Relaxed structures: Ir3CuAl4

One point defect at a time was put into Ir3CuAl4: Ir vacancy (site 1 of 2); Ir vacancy (site 2 of 2); N interstitial. The perfect cell has 32 atoms. Its lattice was held, and the atoms relaxed.

Ir3CuAl4 (P4/mmm), relaxed in r2SCAN+D3(BJ)-ATM:
{"group": "P4/mmm", "cell": {"a": 2.963, "c": 12.004}, "sites": [["Al", "2h", 0.5, 0.5, 0.1266], ["Al", "2h", 0.5, 0.5, 0.3791], ["Cu", "1b", 0, 0, 0.5], ["Ir", "1a", 0, 0, 0], ["Ir", "2g", 0, 0, 0.2533]]}

A neutral Ir vacancy (site 1 of 2) in Ir3CuAl4 (P4/mmm), 32-atom cell, relaxed in r2SCAN:
{"group": "I4/mmm", "cell": {"a": 5.94, "c": 24.088}, "sites": [["Al", "16m", 0.2424, 0.2424, 0.061], ["Al", "16m", 0.2481, 0.2481, 0.3117], ["Cu", "4d", 0, 0.5, 0.25], ["Cu", "4e", 0, 0, 0.2497], ["Ir", "2b", 0, 0, 0.5], ["Ir", "4c", 0, 0.5, 0], ["Ir", "4e", 0, 0, 0.128], ["Ir", "4e", 0, 0, 0.3753], ["Ir", "8g", 0, 0.5, 0.1251]]}

A neutral Ir vacancy (site 1 of 2) in Ir3CuAl4 (P4/mmm), 32-atom cell, relaxed in PBEsol:
{"group": "I4/mmm", "cell": {"a": 5.931, "c": 24.074}, "sites": [["Al", "16m", 0.2419, 0.2419, 0.0609], ["Al", "16m", 0.2477, 0.2477, 0.3117], ["Cu", "4d", 0, 0.5, 0.25], ["Cu", "4e", 0, 0, 0.2495], ["Ir", "2b", 0, 0, 0.5], ["Ir", "4c", 0, 0.5, 0], ["Ir", "4e", 0, 0, 0.1284], ["Ir", "4e", 0, 0, 0.3755], ["Ir", "8g", 0, 0.5, 0.125]]}

A neutral Ir vacancy (site 2 of 2) in Ir3CuAl4 (P4/mmm), 32-atom cell, relaxed in r2SCAN:
{"group": "I4mm", "cell": {"a": 5.94, "c": 24.088}, "sites": [["Al", "8c", 0.2405, 0.2405, 0.1864], ["Al", "8c", 0.2419, 0.2419, 0.0655], ["Al", "8c", 0.2455, 0.2455, 0.8106], ["Al", "8c", 0.2485, 0.2485, 0.438], ["Cu", "2a", 0, 0, 0.2521], ["Cu", "2a", 0, 0, 0.7454], ["Cu", "4b", 0, 0.5, 0.2477], ["Ir", "2a", 0, 0, 0.0001], ["Ir", "2a", 0, 0, 0.3724], ["Ir", "2a", 0, 0, 0.5013], ["Ir", "2a", 0, 0, 0.6262], ["Ir", "2a", 0, 0, 0.8745], ["Ir", "4b", 0, 0.5, 0.0013], ["Ir", "4b", 0, 0.5, 0.1265], ["Ir", "4b", 0, 0.5, 0.3743]]}

A neutral Ir vacancy (site 2 of 2) in Ir3CuAl4 (P4/mmm), 32-atom cell, relaxed in PBEsol:
{"group": "I4mm", "cell": {"a": 5.931, "c": 24.074}, "sites": [["Al", "8c", 0.2398, 0.2398, 0.1864], ["Al", "8c", 0.2416, 0.2416, 0.0656], ["Al", "8c", 0.2451, 0.2451, 0.8105], ["Al", "8c", 0.2482, 0.2482, 0.438], ["Cu", "2a", 0, 0, 0.2524], ["Cu", "2a", 0, 0, 0.745], ["Cu", "4b", 0, 0.5, 0.2477], ["Ir", "2a", 0, 0, 0.3722], ["Ir", "2a", 0, 0, 0.5015], ["Ir", "2a", 0, 0, 0.6263], ["Ir", "2a", 0, 0, 0.8746], ["Ir", "2a", 0, 0, 0.9999], ["Ir", "4b", 0, 0.5, 0.0013], ["Ir", "4b", 0, 0.5, 0.1265], ["Ir", "4b", 0, 0.5, 0.3743]]}

A neutral N interstitial in Ir3CuAl4 (P4/mmm), 32-atom cell, relaxed in r2SCAN:
{"group": "Fmm2", "cell": {"a": 8.4, "b": 24.088, "c": 8.4}, "sites": [["Al", "8c", 0, 0.0623, 0.0076], ["Al", "8c", 0, 0.0728, 0.5076], ["Al", "8c", 0, 0.1882, 0.5076], ["Al", "8c", 0, 0.1887, 0.0076], ["Al", "16e", 0.25, 0.0624, 0.7576], ["Al", "16e", 0.25, 0.1877, 0.7576], ["Cu", "4a", 0, 0, 0.2437], ["Cu", "4a", 0, 0, 0.7714], ["Cu", "8d", 0.2361, 0, 0.0075], ["Ir", "8b", 0.25, 0.25, 0.0076], ["Ir", "8c", 0, 0.1255, 0.2546], ["Ir", "8c", 0, 0.1255, 0.7606], ["Ir", "8c", 0, 0.25, 0.2576], ["Ir", "16e", 0.247, 0.1255, 0.0076], ["N", "4a", 0, 0, 0.5078]]}

A neutral N interstitial in Ir3CuAl4 (P4/mmm), 32-atom cell, relaxed in r2SCAN+D3(BJ)-ATM:
{"group": "Fmm2", "cell": {"a": 8.381, "b": 24.008, "c": 8.381}, "sites": [["Al", "8c", 0, 0.062, 0.0076], ["Al", "8c", 0, 0.0729, 0.5076], ["Al", "8c", 0, 0.1882, 0.5076], ["Al", "8c", 0, 0.1886, 0.0076], ["Al", "16e", 0.25, 0.0622, 0.7575], ["Al", "16e", 0.25, 0.1877, 0.2576], ["Cu", "4a", 0, 0, 0.2443], ["Cu", "4a", 0, 0, 0.771], ["Cu", "8d", 0.2367, 0, 0.0075], ["Ir", "8b", 0.25, 0.25, 0.0076], ["Ir", "8c", 0, 0.1254, 0.2545], ["Ir", "8c", 0, 0.1254, 0.7606], ["Ir", "8c", 0, 0.25, 0.2576], ["Ir", "16e", 0.2469, 0.1254, 0.0076], ["N", "4a", 0, 0, 0.5079]]}
